Relaxed structures: Sc2RuCo

In Sc2RuCo, every Co atom was replaced by Al, Ni or Ir. Each began in the structure of Sc2RuCo, and the atoms and the lattice relaxed within its symmetry.

Sc2RuCo (Fm-3m), relaxed in vdW-DF3-opt1 (Quantum ESPRESSO):
{"group": "Fm-3m", "cell": {"a": 6.25}, "sites": [["Co", "4a", 0, 0, 0], ["Ru", "4b", 0, 0, 0.5], ["Sc", "8c", 0.25, 0.25, 0.25]]}

Sc2RuCo (Fm-3m), relaxed in LDA (Quantum ESPRESSO):
{"group": "Fm-3m", "cell": {"a": 6.171}, "sites": [["Co", "4a", 0, 0, 0], ["Ru", "4b", 0, 0, 0.5], ["Sc", "8c", 0.25, 0.25, 0.25]]}

Sc2RuCo (Fm-3m), relaxed in TPSS (VASP):
{"group": "Fm-3m", "cell": {"a": 6.291}, "sites": [["Co", "4a", 0, 0, 0], ["Ru", "4b", 0, 0, 0.5], ["Sc", "8c", 0.25, 0.25, 0.25]]}

Sc2RuCo (Fm-3m), relaxed in HSE06 (VASP):
{"group": "Fm-3m", "cell": {"a": 6.303}, "sites": [["Co", "4a", 0, 0, 0], ["Ru", "4b", 0, 0, 0.5], ["Sc", "8c", 0.25, 0.25, 0.25]]}

Sc2RuCo (Fm-3m), relaxed in vdW-DF-C09 (SIESTA):
{"group": "Fm-3m", "cell": {"a": 6.245}, "sites": [["Co", "4a", 0, 0, 0], ["Ru", "4b", 0, 0, 0.5], ["Sc", "8c", 0.25, 0.25, 0.25]]}

Sc2RuAl (Fm-3m), relaxed in r2SCAN (VASP):
{"group": "Fm-3m", "cell": {"a": 6.573}, "sites": [["Al", "4a", 0, 0, 0], ["Ru", "4b", 0, 0, 0.5], ["Sc", "8c", 0.25, 0.25, 0.25]]}

Sc2RuAl (Fm-3m), relaxed in PBEsol (VASP):
{"group": "Fm-3m", "cell": {"a": 6.517}, "sites": [["Al", "4a", 0, 0, 0], ["Ru", "4b", 0, 0, 0.5], ["Sc", "8c", 0.25, 0.25, 0.25]]}

Sc2RuAl (Fm-3m), relaxed in vdW-DF3-opt1 (Quantum ESPRESSO):
{"group": "Fm-3m", "cell": {"a": 6.529}, "sites": [["Al", "4a", 0, 0, 0], ["Ru", "4b", 0, 0, 0.5], ["Sc", "8c", 0.25, 0.25, 0.25]]}

Sc2RuAl (Fm-3m), relaxed in LDA (Quantum ESPRESSO):
{"group": "Fm-3m", "cell": {"a": 6.446}, "sites": [["Al", "4a", 0, 0, 0], ["Ru", "4b", 0, 0, 0.5], ["Sc", "8c", 0.25, 0.25, 0.25]]}

Sc2RuAl (Fm-3m), relaxed in TPSS (VASP):
{"group": "Fm-3m", "cell": {"a": 6.552}, "sites": [["Al", "4a", 0, 0, 0], ["Ru", "4b", 0, 0, 0.5], ["Sc", "8c", 0.25, 0.25, 0.25]]}

Sc2RuAl (Fm-3m), relaxed in HSE06 (VASP):
{"group": "Fm-3m", "cell": {"a": 6.557}, "sites": [["Al", "4a", 0, 0, 0], ["Ru", "4b", 0, 0, 0.5], ["Sc", "8c", 0.25, 0.25, 0.25]]}

Sc2RuNi (Fm-3m), relaxed in vdW-DF3-opt1 (Quantum ESPRESSO):
{"group": "Fm-3m", "cell": {"a": 6.292}, "sites": [["Ni", "4a", 0, 0, 0], ["Ru", "4b", 0, 0, 0.5], ["Sc", "8c", 0.25, 0.25, 0.25]]}

Sc2RuNi (Fm-3m), relaxed in LDA (Quantum ESPRESSO):
{"group": "Fm-3m", "cell": {"a": 6.214}, "sites": [["Ni", "4a", 0, 0, 0], ["Ru", "4b", 0, 0, 0.5], ["Sc", "8c", 0.25, 0.25, 0.25]]}

Sc2RuNi (Fm-3m), relaxed in TPSS (VASP):
{"group": "Fm-3m", "cell": {"a": 6.33}, "sites": [["Ni", "4a", 0, 0, 0], ["Ru", "4b", 0, 0, 0.5], ["Sc", "8c", 0.25, 0.25, 0.25]]}

Sc2RuNi (Fm-3m), relaxed in HSE06 (VASP):
{"group": "Fm-3m", "cell": {"a": 6.343}, "sites": [["Ni", "4a", 0, 0, 0], ["Ru", "4b", 0, 0, 0.5], ["Sc", "8c", 0.25, 0.25, 0.25]]}

Sc2RuNi (Fm-3m), relaxed in vdW-DF-C09 (SIESTA):
{"group": "Fm-3m", "cell": {"a": 6.282}, "sites": [["Ni", "4a", 0, 0, 0], ["Ru", "4b", 0, 0, 0.5], ["Sc", "8c", 0.25, 0.25, 0.25]]}

Sc2RuIr (Fm-3m), relaxed in vdW-DF3-opt1 (Quantum ESPRESSO):
{"group": "Fm-3m", "cell": {"a": 6.363}, "sites": [["Ir", "4a", 0, 0, 0], ["Ru", "4b", 0, 0, 0.5], ["Sc", "8c", 0.25, 0.25, 0.25]]}

Sc2RuIr (Fm-3m), relaxed in TPSS (VASP):
{"group": "Fm-3m", "cell": {"a": 6.397}, "sites": [["Ir", "4a", 0, 0, 0], ["Ru", "4b", 0, 0, 0.5], ["Sc", "8c", 0.25, 0.25, 0.25]]}

Sc2RuIr (Fm-3m), held on the lattice of Sc2RuCo, relaxed in r2SCAN (VASP):
{"group": "Fm-3m", "cell": {"a": 6.31}, "sites": [["Ir", "4a", 0, 0, 0], ["Ru", "4b", 0, 0, 0.5], ["Sc", "8c", 0.25, 0.25, 0.25]]}

Sc2RuIr (Fm-3m), held on the lattice of Sc2RuCo, relaxed in PBEsol (VASP):
{"group": "Fm-3m", "cell": {"a": 6.248}, "sites": [["Ir", "4a", 0, 0, 0], ["Ru", "4b", 0, 0, 0.5], ["Sc", "8c", 0.25, 0.25, 0.25]]}

Sc2RuIr (Fm-3m), held on the lattice of Sc2RuCo, relaxed in vdW-DF3-opt1 (Quantum ESPRESSO):
{"group": "Fm-3m", "cell": {"a": 6.25}, "sites": [["Ir", "4a", 0, 0, 0], ["Ru", "4b", 0, 0, 0.5], ["Sc", "8c", 0.25, 0.25, 0.25]]}

Sc2RuIr (Fm-3m), held on the lattice of Sc2RuCo, relaxed in LDA (Quantum ESPRESSO):
{"group": "Fm-3m", "cell": {"a": 6.172}, "sites": [["Ir", "4a", 0, 0, 0], ["Ru", "4b", 0, 0, 0.5], ["Sc", "8c", 0.25, 0.25, 0.25]]}

Sc2RuIr (Fm-3m), held on the lattice of Sc2RuCo, relaxed in TPSS (VASP):
{"group": "Fm-3m", "cell": {"a": 6.291}, "sites": [["Ir", "4a", 0, 0, 0], ["Ru", "4b", 0, 0, 0.5], ["Sc", "8c", 0.25, 0.25, 0.25]]}

Sc2RuIr (Fm-3m), held on the lattice of Sc2RuCo, relaxed in HSE06 (VASP):
{"group": "Fm-3m", "cell": {"a": 6.303}, "sites": [["Ir", "4a", 0, 0, 0], ["Ru", "4b", 0, 0, 0.5], ["Sc", "8c", 0.25, 0.25, 0.25]]}
